Crystal record: Rh2AgGa3 (P4/mmm)

This crystal was modelled from Rh2AgZn3 (P4/mmm) by replacing Zn by Ga.

Method
The geometry is from r2SCAN (500 eV cutoff) under symmetry constraints. Values from PBEsol follow a separate relaxation.

Computing times, on virtual CPUs of a shared AMD EPYC server
Method | k-points | One run
r2SCAN | 12×12×4 | 55 s on 1 CPU
PBEsol | 12×12×4 | 37 s on 1 CPU
HSE06 | 10×10×3 | 77 s on 4 CPUs
One run is the wall time to compute the 6-atom cell from scratch, at fixed geometry with those k-points, plus any analysis of its bands, orbitals and charges, which differs between methods.

The plasma energy is the unscreened one, from the bands' slopes on the Fermi surface, which was sampled on a fine grid of its own, and not on the k-mesh. It is not the plasmon's energy, which is shifted by transitions between bands. Among metals that have been measured, Drude fits to optical data mostly come within 10% of such values for simple and noble metals. They are up to about 40% lower for transition metals and their compounds, and lower still for strongly correlated ones. The mean over directions is a root mean square. The resistivity is only the part that phonons cause in a perfect, ordered crystal, by the Boltzmann equation with harmonic phonons and no thermal expansion. In tests, half of 74 compounds measured 1.1 to 2 times r2SCAN's value, or 1.2 to 2.1 times PBEsol's, in part from their defects. A quarter measured more, carbides often several times as much, and a few about a third less than was computed. The mean over directions is the inverse of the mean conductivity, and is near a polycrystal's value.

Properties
Method | Formation energy (eV/atom) | Volume per atom (Å³) | Resistivity from phonons at 300 K (mean over directions), in μΩ cm | Drude plasma energy (mean over directions), in eV
r2SCAN | −0.420 | 14.67 | n/a | 4.28
PBEsol | −0.440 | 14.45 | 31.6 | 4.18

It has no band gap in r2SCAN. It has none in HSE06 either. The hybrid HSE06 in a DFT program disagrees on the formation energy, giving −0.568 eV/atom.

Stability
At 0 K, r2SCAN finds an imaginary vibration in a supercell of 192 atoms, which may only come from too few k-points, though PBEsol finds no imaginary vibration in a supercell of 192 atoms.

Structure
{"space_group": "P4/mmm (No. 123)", "abc_angstrom": [2.992, 2.992, 9.831], "angles": [90, 90, 90], "sites": [["Ga", "1d", 0.5, 0.5, 0.5], ["Ga", "2h", 0.5, 0.5, 0.1914], ["Rh", "2g", 0, 0, 0.3432], ["Ag", "1a", 0, 0, 0]]}